Relaxed structures: Li2CN2

Biaxial strain was applied to Li2CN2 in the (001) plane. Positive strain is tensile. The atoms and the rest of the lattice relaxed, so that the only stress is the imposed one.

Li2CN2 (I4/mmm), relaxed in optB88-vdW (CP2K):
{"group": "I4/mmm", "cell": {"a": 3.685, "c": 8.72}, "sites": [["C", "2a", 0, 0, 0], ["Li", "4d", 0, 0.5, 0.25], ["N", "4e", 0, 0, 0.1421]]}

Li2CN2 (I4/mmm), -1% biaxial strain in the (001) plane, relaxed in PBEsol (Quantum ESPRESSO):
{"group": "I4/mmm", "cell": {"a": 3.621, "c": 8.748}, "sites": [["C", "2a", 0, 0, 0], ["Li", "4d", 0, 0.5, 0.25], ["N", "4e", 0, 0, 0.1411]]}

Li2CN2 (I4/mmm), -1% biaxial strain in the (001) plane, relaxed in LDA (VASP):
{"group": "I4/mmm", "cell": {"a": 3.523, "c": 8.735}, "sites": [["C", "2a", 0, 0, 0], ["Li", "4d", 0, 0.5, 0.25], ["N", "4e", 0, 0, 0.1405]]}

Li2CN2 (I4/mmm), -1% biaxial strain in the (001) plane, relaxed in r2SCAN (VASP):
{"group": "I4/mmm", "cell": {"a": 3.625, "c": 8.77}, "sites": [["C", "2a", 0, 0, 0], ["Li", "4d", 0, 0.5, 0.25], ["N", "4e", 0, 0, 0.1402]]}

Li2CN2 (I4/mmm), -1% biaxial strain in the (001) plane, relaxed in optB88-vdW (CP2K):
{"group": "I4/mmm", "cell": {"a": 3.648, "c": 8.773}, "sites": [["C", "2a", 0, 0, 0], ["Li", "4d", 0, 0.5, 0.25], ["N", "4e", 0, 0, 0.1412]]}

Li2CN2 (I4/mmm), -0.5% biaxial strain in the (001) plane, relaxed in PBEsol (Quantum ESPRESSO):
{"group": "I4/mmm", "cell": {"a": 3.64, "c": 8.721}, "sites": [["C", "2a", 0, 0, 0], ["Li", "4d", 0, 0.5, 0.25], ["N", "4e", 0, 0, 0.1416]]}

Li2CN2 (I4/mmm), -0.5% biaxial strain in the (001) plane, relaxed in LDA (VASP):
{"group": "I4/mmm", "cell": {"a": 3.541, "c": 8.708}, "sites": [["C", "2a", 0, 0, 0], ["Li", "4d", 0, 0.5, 0.25], ["N", "4e", 0, 0, 0.141]]}

Li2CN2 (I4/mmm), -0.5% biaxial strain in the (001) plane, relaxed in r2SCAN (VASP):
{"group": "I4/mmm", "cell": {"a": 3.643, "c": 8.743}, "sites": [["C", "2a", 0, 0, 0], ["Li", "4d", 0, 0.5, 0.25], ["N", "4e", 0, 0, 0.1407]]}

Li2CN2 (I4/mmm), -0.5% biaxial strain in the (001) plane, relaxed in optB88-vdW (CP2K):
{"group": "I4/mmm", "cell": {"a": 3.667, "c": 8.746}, "sites": [["C", "2a", 0, 0, 0], ["Li", "4d", 0, 0.5, 0.25], ["N", "4e", 0, 0, 0.1417]]}

Li2CN2 (I4/mmm), +0.5% biaxial strain in the (001) plane, relaxed in PBEsol (Quantum ESPRESSO):
{"group": "I4/mmm", "cell": {"a": 3.676, "c": 8.666}, "sites": [["C", "2a", 0, 0, 0], ["Li", "4d", 0, 0.5, 0.25], ["N", "4e", 0, 0, 0.1426]]}

Li2CN2 (I4/mmm), +0.5% biaxial strain in the (001) plane, relaxed in LDA (VASP):
{"group": "I4/mmm", "cell": {"a": 3.576, "c": 8.654}, "sites": [["C", "2a", 0, 0, 0], ["Li", "4d", 0, 0.5, 0.25], ["N", "4e", 0, 0, 0.1419]]}

Li2CN2 (I4/mmm), +0.5% biaxial strain in the (001) plane, relaxed in r2SCAN (VASP):
{"group": "I4/mmm", "cell": {"a": 3.68, "c": 8.69}, "sites": [["C", "2a", 0, 0, 0], ["Li", "4d", 0, 0.5, 0.25], ["N", "4e", 0, 0, 0.1416]]}

Li2CN2 (I4/mmm), +0.5% biaxial strain in the (001) plane, relaxed in optB88-vdW (CP2K):
{"group": "I4/mmm", "cell": {"a": 3.703, "c": 8.693}, "sites": [["C", "2a", 0, 0, 0], ["Li", "4d", 0, 0.5, 0.25], ["N", "4e", 0, 0, 0.1426]]}

Li2CN2 (I4/mmm), +1% biaxial strain in the (001) plane, relaxed in PBEsol (Quantum ESPRESSO):
{"group": "I4/mmm", "cell": {"a": 3.694, "c": 8.638}, "sites": [["C", "2a", 0, 0, 0], ["Li", "4d", 0, 0.5, 0.25], ["N", "4e", 0, 0, 0.143]]}

Li2CN2 (I4/mmm), +1% biaxial strain in the (001) plane, relaxed in LDA (VASP):
{"group": "I4/mmm", "cell": {"a": 3.594, "c": 8.626}, "sites": [["C", "2a", 0, 0, 0], ["Li", "4d", 0, 0.5, 0.25], ["N", "4e", 0, 0, 0.1424]]}

Li2CN2 (I4/mmm), +1% biaxial strain in the (001) plane, relaxed in r2SCAN (VASP):
{"group": "I4/mmm", "cell": {"a": 3.698, "c": 8.663}, "sites": [["C", "2a", 0, 0, 0], ["Li", "4d", 0, 0.5, 0.25], ["N", "4e", 0, 0, 0.1421]]}

Li2CN2 (I4/mmm), +1% biaxial strain in the (001) plane, relaxed in optB88-vdW (CP2K):
{"group": "I4/mmm", "cell": {"a": 3.722, "c": 8.666}, "sites": [["C", "2a", 0, 0, 0], ["Li", "4d", 0, 0.5, 0.25], ["N", "4e", 0, 0, 0.1431]]}

Li2CN2 (I4/mmm), +1% biaxial strain in the (001) plane, other dimensions held, relaxed in PBEsol (Quantum ESPRESSO):
{"group": "I4/mmm", "cell": {"a": 3.694, "c": 8.694}, "sites": [["C", "2a", 0, 0, 0], ["Li", "4d", 0, 0.5, 0.25], ["N", "4e", 0, 0, 0.1422]]}

Li2CN2 (I4/mmm), +1% biaxial strain in the (001) plane, other dimensions held, relaxed in LDA (VASP):
{"group": "I4/mmm", "cell": {"a": 3.594, "c": 8.681}, "sites": [["C", "2a", 0, 0, 0], ["Li", "4d", 0, 0.5, 0.25], ["N", "4e", 0, 0, 0.1416]]}

Li2CN2 (I4/mmm), +1% biaxial strain in the (001) plane, other dimensions held, relaxed in r2SCAN (VASP):
{"group": "I4/mmm", "cell": {"a": 3.698, "c": 8.716}, "sites": [["C", "2a", 0, 0, 0], ["Li", "4d", 0, 0.5, 0.25], ["N", "4e", 0, 0, 0.1413]]}

Li2CN2 (I4/mmm), +1% biaxial strain in the (001) plane, other dimensions held, relaxed in optB88-vdW (CP2K):
{"group": "I4/mmm", "cell": {"a": 3.722, "c": 8.72}, "sites": [["C", "2a", 0, 0, 0], ["Li", "4d", 0, 0.5, 0.25], ["N", "4e", 0, 0, 0.1423]]}
